Relaxed structures: ZrSi3C4

In ZrSi3C4 at 3 GPa, every Si atom was replaced by Sn or Pb. Each began in the structure of ZrSi3C4, and the atoms and the lattice relaxed at 3 GPa within its symmetry.

ZrSi3C4 (Pm), at 3 GPa, relaxed in PBE (SIESTA):
{"group": "Pm", "cell": {"a": 5.575, "b": 2.804, "c": 7.095, "beta": 111.96}, "sites": [["C", "1a", 0.1647, 0, 0.1311], ["C", "1a", 0.2859, 0, 0.3481], ["C", "1a", 0.6343, 0, 0.8544], ["C", "1b", 0.3009, 0.5, 0.4568], ["Si", "1a", 0.8061, 0, 0.1382], ["Si", "1b", 0.4034, 0.5, 0.7486], ["Si", "1b", 0.9318, 0.5, 0.4638], ["Zr", "1b", 0.9729, 0.5, 0.8591]]}

ZrSn3C4 (Pm), at 3 GPa, relaxed in PBEsol (GPAW):
{"group": "Pm", "cell": {"a": 5.291, "b": 2.901, "c": 7.977, "beta": 105.74}, "sites": [["C", "1a", 0.0396, 0, 0.1609], ["C", "1a", 0.0762, 0, 0.3418], ["C", "1a", 0.9868, 0, 0.767], ["C", "1b", 0.081, 0.5, 0.4323], ["Sn", "1a", 0.4626, 0, 0.1316], ["Sn", "1b", 0.2886, 0.5, 0.7231], ["Sn", "1b", 0.6976, 0.5, 0.5092], ["Zr", "1b", 0.8675, 0.5, 0.934]]}

ZrSn3C4 (Pm), at 3 GPa, relaxed in PBE (SIESTA):
{"group": "Pm", "cell": {"a": 5.481, "b": 2.968, "c": 8.158, "beta": 107.9}, "sites": [["C", "1a", 0.0164, 0, 0.1596], ["C", "1a", 0.0223, 0, 0.7851], ["C", "1a", 0.0662, 0, 0.3406], ["C", "1b", 0.0732, 0.5, 0.4333], ["Sn", "1a", 0.4485, 0, 0.1282], ["Sn", "1b", 0.2978, 0.5, 0.7225], ["Sn", "1b", 0.6929, 0.5, 0.5006], ["Zr", "1b", 0.8826, 0.5, 0.9301]]}

ZrPb3C4 (Pm), at 3 GPa, relaxed in PBEsol (GPAW):
{"group": "Pm", "cell": {"a": 5.545, "b": 2.972, "c": 8.28, "beta": 108.78}, "sites": [["C", "1a", 0.0035, 0, 0.1608], ["C", "1a", 0.0219, 0, 0.7943], ["C", "1a", 0.0582, 0, 0.3368], ["C", "1b", 0.0666, 0.5, 0.4254], ["Pb", "1a", 0.4624, 0, 0.1258], ["Pb", "1b", 0.3032, 0.5, 0.7216], ["Pb", "1b", 0.6895, 0.5, 0.5015], ["Zr", "1b", 0.8947, 0.5, 0.9338]]}

ZrPb3C4 (Pm), at 3 GPa, relaxed in PBE (SIESTA):
{"group": "Pm", "cell": {"a": 5.694, "b": 3.029, "c": 8.456, "beta": 108.69}, "sites": [["C", "1a", 0.0001, 0, 0.1589], ["C", "1a", 0.025, 0, 0.8008], ["C", "1a", 0.0536, 0, 0.3342], ["C", "1b", 0.0607, 0.5, 0.423], ["Pb", "1a", 0.4684, 0, 0.1257], ["Pb", "1b", 0.3026, 0.5, 0.7198], ["Pb", "1b", 0.6881, 0.5, 0.5009], ["Zr", "1b", 0.9015, 0.5, 0.9367]]}
